MgZn3Si4N8 (R-3m)

MgZn3Si4N8 was derived from ZnGeN2 (R-3m; itself made from AlN by substitution) by replacing Ge by Si, then replacing 25% of the Zn by Mg in an ordered pattern.

How was it computed?
Structure relaxed by PBE in the program Quantum ESPRESSO. Relaxed separately: the machine-learned potential SevenNet-l3i5.

Computing times, on virtual CPUs of a shared server
Method | k-points | One run
PBE (Quantum ESPRESSO) | 6×6×6 | 2.8 min on 4 CPUs
SevenNet-l3i5 | n/a | 1.7 s on 1 CPU
One run is the wall time to compute the 16-atom cell from scratch, at fixed geometry with those k-points, plus any analysis of its bands, orbitals and charges, which differs between methods.

Where are the atoms?
data_MgZn3Si4N8
_symmetry_space_group_name_H-M 'R-3m'
_symmetry_Int_Tables_number 166
_cell_length_a 5.687
_cell_length_b 5.687
_cell_length_c 14.99
_cell_angle_alpha 90
_cell_angle_beta 90
_cell_angle_gamma 120
loop_
_atom_site_label
_atom_site_fract_x
_atom_site_fract_y
_atom_site_fract_z
N1 0.1662 0.3324 0.0684
N2 0 0 0.2675
Mg1 0 0 0.5
Zn1 0 0.5 0.5
Si1 0 0.5 0
Si2 0 0 0

Mg has 6 N at 2.21 Å; Zn has 6 N at 2.20 to 2.23 Å; Si has 6 N at 1.92 to 1.94 Å.

What does the calculation predict?
Method | Band gap (eV) | Formation energy (eV/atom) | Volume per atom (Å³) | Bulk modulus (GPa)
PBE | 2.22 | −0.459 | 8.75 | n/a
SevenNet-l3i5 | n/a | −0.499 | 8.82 | 246

In PBE the gap is indirect; the valence edge is mainly N p; the conduction edge is mainly Zn s and Si s.

What is known of its stability?
At 0 K, SevenNet-l3i5 finds it unstable, with imaginary vibration at the zone centre (down to 40i cm⁻¹). Its PBE energy of mixing from ZnSiN2 and MgSiN2 in the R-3m structure is −5 meV/atom.